Relaxed structures: Sr2ZrSnO6

In Sr2ZrSnO6, every Zr atom was replaced by Ti or Hf. Each began in the structure of Sr2ZrSnO6, and the atoms and the lattice relaxed within its symmetry.

Sr2TiSnO6 (Fm-3m), held on the lattice of Sr2ZrSnO6, relaxed in PBEsol (VASP):
{"group": "Fm-3m", "cell": {"a": 8.193}, "sites": [["O", "24e", 0, 0, 0.2562], ["Sn", "4a", 0, 0, 0], ["Sr", "8c", 0.25, 0.25, 0.25], ["Ti", "4b", 0, 0, 0.5]]}
